Relaxed structures: PdNb2S6

One point defect at a time was put into a sheet of PdNb2S6: S vacancy (site 2 of 3); Nb vacancy. The perfect cell has 27 atoms. Its lattice was held, and the atoms relaxed.

A neutral S vacancy (site 2 of 3) in a sheet of PdNb2S6, 27-atom cell, relaxed in r2SCAN (VASP):
26
Lattice="1.7386 -9.7169 0 8.1063 6.4644 0 0 0 16.642" pbc="T T F"
S 2.626 -6.332 6.513
S 2.006 -2.867 6.513
S 4.092 0.732 6.922
S 5.497 -5.696 7.047
S 8.006 -3.581 7.019
S 4.92 -2.468 7.047
S 7.33 -0.35 7.045
S 6.754 2.87 7.045
Nb 3.56 -4.377 7.834
Nb 4.131 -7.59 7.986
Nb 2.981 -1.165 7.986
Pd 1.177 -6.522 8.324
Pd 0.581 -3.192 8.324
Pd 0.135 0.024 8.333
Nb 6.9 -2.133 8.744
Nb 6.247 1.118 8.748
Nb 5.732 4.393 8.744
S 3.079 -6.087 9.628
S 5.501 -4.03 9.551
S 2.516 -2.94 9.628
S 4.934 -0.806 9.609
S 1.977 0.354 9.621
S 4.349 2.467 9.609
S 8.357 -3.519 10.149
S 7.81 -0.251 10.114
S 7.239 2.943 10.114

A neutral S vacancy (site 2 of 3) in a sheet of PdNb2S6, 27-atom cell, relaxed in PBEsol (GPAW):
26
Lattice="1.7043 -9.5252 0 7.984 6.3436 0 0 0 16.642" pbc="T T F"
S 2.587 -6.216 6.491
S 1.975 -2.798 6.491
S 7.887 -3.504 6.989
S 7.229 -0.342 7.005
S 4.082 0.73 6.988
S 6.662 2.827 7.005
S 5.41 -5.588 7.062
S 4.841 -2.408 7.062
Nb 3.467 -4.295 7.842
Nb 4.028 -7.45 8.011
Nb 2.899 -1.14 8.011
Pd 1.161 -6.401 8.318
Pd 0.574 -3.118 8.318
Pd 0.113 0.02 8.352
Nb 6.808 -2.076 8.721
Nb 6.169 1.104 8.713
Nb 5.666 4.308 8.721
S 5.396 -3.95 9.522
S 4.846 -0.796 9.599
S 4.269 2.427 9.599
S 3.029 -5.958 9.653
S 2.48 -2.886 9.653
S 1.934 0.346 9.681
S 7.689 -0.24 10.112
S 7.129 2.892 10.112
S 8.215 -3.445 10.159

A neutral Nb vacancy in a sheet of PdNb2S6, 27-atom cell, relaxed in r2SCAN (VASP):
26
Lattice="1.7386 -9.7169 0 8.1063 6.4644 0 0 0 16.642" pbc="T T F"
S 2.703 -6.286 6.468
S 1.949 -3.116 6.545
S 1.796 0.251 6.453
S 8.013 -2.845 6.583
S 7.564 -0.784 6.639
S 6.824 3.794 6.867
S 4.791 -2.424 7.013
S 5.527 -5.908 7.145
Nb 3.524 -4.477 7.919
Nb 2.832 -1.342 8.021
Pd 1.792 -9.63 8.058
Nb 4.073 -7.651 8.062
Pd 9.231 -0.128 8.149
Pd 8.559 3.339 8.332
S 4.799 0.896 8.583
Nb 6.815 -2.029 8.654
Nb 5.751 4.167 8.865
S 2.888 -6.202 9.611
S 5.532 -4.037 9.569
S 1.746 0.2 9.643
S 2.369 -3.096 9.651
S 4.692 -0.856 9.69
S 8.386 -3.479 9.814
S 7.66 -0.282 9.882
S 4.121 2.332 9.88
S 7.172 3.033 10.229

A neutral Nb vacancy in a sheet of PdNb2S6, 27-atom cell, relaxed in PBEsol (GPAW) (doubtful: a reported test of magnetic order or of stability may not show what is said of it):
26
Lattice="1.7043 -9.5252 0 7.984 6.3436 0 0 0 16.642" pbc="T T F"
S 2.651 -6.148 6.441
S 1.95 -2.988 6.508
S 1.696 0.254 6.482
S 7.477 -0.876 6.63
S 7.883 -3.015 6.663
S 6.697 3.676 6.787
S 5.426 -5.74 7.145
S 4.745 -2.348 7.056
Nb 3.431 -4.357 7.911
Nb 2.804 -1.252 8.047
Nb 3.983 -7.481 8.059
Pd 9.101 -0.167 8.138
Pd 1.736 -9.485 8.152
Pd 8.428 3.306 8.272
S 4.717 0.859 8.514
Nb 6.735 -1.978 8.683
Nb 5.675 4.134 8.813
S 5.418 -3.953 9.546
S 2.833 -6.042 9.622
S 2.309 -2.995 9.652
S 4.651 -0.85 9.723
S 1.743 0.246 9.704
S 4.083 2.347 9.818
S 8.243 -3.41 9.938
S 7.548 -0.2 9.878
S 7.057 2.911 10.142
